RbCsHgTe (F-43m)

This crystal was derived from RbKHgTe (F-43m) by replacing K by Cs.

How was it computed?
VASP relaxed the cell in HSE06, with PBE PAW potentials (Rb_sv, Te_GW, Cs_sv, Hg), a 520 eV cutoff, Gaussian smearing of 0.02 eV, 25% exact exchange screened at 0.2 1/Å, and energies, forces and stresses corrected to twice the k-points along each axis by r2SCAN's change. A copy was also relaxed with r2SCAN (VASP), the machine-learned potential PET-OMat-S and rMS-RPBEl (VASP).

Computing times, on virtual CPUs of a shared Intel Xeon server
Method | k-points | One run
HSE06 (VASP) | 4×4×4 | 9.1 min on 2 CPUs
r2SCAN (VASP) | 7×7×7 | 2.1 min on 1 CPU
rMS-RPBEl (VASP) | 7×7×7 | 2.1 min on 1 CPU
r2SCAN+D3(BJ) (VASP) | 7×7×7 | 2.3 min on 1 CPU
DD-RSH-CAM (VASP) | 4×4×4 | 8 min on 2 CPUs
PET-OMat-S | n/a | under 1 s on 1 CPU
One run is the wall time to compute the 4-atom cell from scratch, at fixed geometry with those k-points, plus any analysis of its bands, orbitals and charges, which differs between methods. One run of DD-RSH-CAM (VASP) leaves out the run for its permittivity. Semilocal runs correct the energies, forces and stresses of HSE06 (VASP) for a coarse k-mesh, and a single run's time leaves them out.

Spin-orbit coupling is left out of the properties listed below, though the crystal holds Hg and Te. rMS-RPBEl is a regularised meta-GGA “made simple”, meant for molecules on metals. rMS-RPBEl typically makes a semiconductor's gap 0.8 eV too narrow.

Where are the atoms?
The crystal is cubic (F-43m). Its primitive cell in extended XYZ format, in Å:
4
Lattice="0 4.4494 4.4494 4.4494 0 4.4494 4.4494 4.4494 0" pbc="T T T"
Cs 4.449 4.449 4.449
Rb 0 0 0
Te 2.225 2.225 2.225
Hg 6.674 6.674 6.674

What does the calculation predict?
Property | Method and value
Band gap (eV) | HSE06 gives 2.54, r2SCAN gives 2.22, rMS-RPBEl gives 2.19
Formation energy (eV/atom) | HSE06 gives −0.831, r2SCAN gives −0.914, PET-OMat-S gives −0.771, rMS-RPBEl gives −0.776
Volume per atom (Å³) | HSE06 gives 44.04, r2SCAN gives 43.05, PET-OMat-S gives 44.71, rMS-RPBEl gives 48.48
Bulk modulus (GPa) | PET-OMat-S gives 11
Harmonic-mean electron mass (m_e) | r2SCAN gives 0.354, rMS-RPBEl gives 0.425
Harmonic-mean hole mass (m_e) | r2SCAN gives 0.98
Shear modulus (GPa) | PET-OMat-S gives 7

In HSE06 the gap is indirect; the valence edge is mainly Te p.

What is known of its stability?
At 0 K, PBEsol in the program Quantum ESPRESSO finds no imaginary vibration at the zone centre.